Relaxed structures: Zn3S2Se

One point defect at a time was put into Zn3S2Se: S vacancy (site 2 of 4); Zn vacancy (site 2 of 6); S-on-Zn antisite (site 5 of 6). The perfect cell has 36 atoms. Its lattice was held, and the atoms relaxed.

A neutral S vacancy (site 2 of 4) in Zn3S2Se (P3m1), 36-atom cell, relaxed in PBEsol (VASP):
35
Lattice="0 6.6714 0 -5.7776 -3.3357 0 0 0 18.9232" pbc="T T T"
Se -5.759 -1.089 2.216
Se -3.823 2.229 2.216
Se -1.888 -1.09 2.282
Zn -3.837 -2.216 3.159
Zn -5.738 1.113 3.192
Zn -1.905 1.145 3.192
S -3.868 -2.234 5.498
S -1.956 1.103 5.517
S -0.022 4.425 5.517
Zn -0.022 -0.013 6.244
Zn -3.883 -0.019 6.305
Zn -1.958 3.318 6.305
Se -0.073 -0.042 8.691
Se -3.941 -0.038 8.77
Se -2.003 3.277 8.77
Zn -1.983 -1.145 9.648
Zn -0.079 2.133 9.712
Zn -3.97 2.2 9.712
S -2.005 -1.158 11.972
S -0.117 2.063 12.051
S -4.05 2.203 12.051
Zn -3.963 -0.074 12.639
Zn -2.046 3.277 12.639
Zn -0.201 -0.116 13.177
S -3.839 0.106 14.96
S -1.828 3.294 14.96
Zn -1.614 0.856 15.472
Zn -0.066 4.846 15.472
Zn -3.422 -1.976 15.804
S -1.806 1.119 17.864
S -5.712 1.212 17.864
S -3.772 -2.178 18.036
Zn -5.736 -1.02 18.661
Zn -3.751 2.214 18.661
Zn -1.805 -1.042 18.769

A neutral Zn vacancy (site 2 of 6) in Zn3S2Se (P3m1), 36-atom cell, spin-polarized, relaxed in PBEsol (VASP):
{"group": "P31m", "cell": {"a": 6.671, "c": 18.923}, "sites": [["S", "1a", 0, 0, 0.7923], ["S", "2b", "1/3", "2/3", 0.7913], ["S", "3c", 0, 0.3321, 0.6294], ["S", "3c", 0, 0.6664, 0.954], ["S", "3c", 0, 0.6692, 0.2945], ["Se", "1a", 0, 0, 0.4474], ["Se", "2b", "1/3", "2/3", 0.4591], ["Se", "3c", 0, 0.3316, 0.1228], ["Zn", "1a", 0, 0, 0.6693], ["Zn", "2b", "1/3", "2/3", 0.3264], ["Zn", "2b", "1/3", "2/3", 0.6678], ["Zn", "3c", 0, 0.3184, 0.5063], ["Zn", "3c", 0, 0.3332, 0.9934], ["Zn", "3c", 0, 0.6651, 0.1759], ["Zn", "3c", 0, 0.666, 0.8308]]}

A neutral S-on-Zn antisite (site 5 of 6) in Zn3S2Se (P3m1), 36-atom cell, relaxed in PBEsol (VASP):
36
Lattice="0 6.6714 0 -5.7776 -3.3357 0 0 0 18.9232" pbc="T T T"
Se -2.004 -1.059 2.285
Se -3.939 2.261 2.285
Se -0.092 2.274 2.295
Zn -3.935 -2.179 3.146
Zn -2.016 1.161 3.192
Zn -0.091 4.497 3.192
S -3.973 -2.157 5.453
S -2.055 1.192 5.501
S -0.137 4.515 5.501
Zn -3.99 0.056 6.143
Zn -0.12 0.087 6.143
Zn -2.093 3.429 6.29
Se -3.687 -0.044 8.604
Se -5.66 3.211 8.604
Se -1.744 3.228 8.627
Zn -3.67 2.247 9.604
Zn -1.857 5.386 9.604
S -5.043 -1.539 9.811
S -3.843 2.203 11.911
S -1.907 5.558 11.911
S -0.002 2.222 12.179
Zn -3.816 -0.005 12.706
Zn -5.758 3.303 12.706
Zn -1.956 3.35 12.687
S -3.847 0.015 15.026
S -1.959 3.352 15.016
S -0.014 6.655 15.026
Zn -3.879 -2.211 15.742
Zn -1.929 1.129 15.736
Zn -0.019 4.437 15.736
S -3.897 -2.2 18.063
S -1.964 1.136 18.056
S -0.043 4.464 18.056
Zn -1.968 -1.088 18.768
Zn -3.896 2.243 18.768
Zn -0.047 2.248 18.781
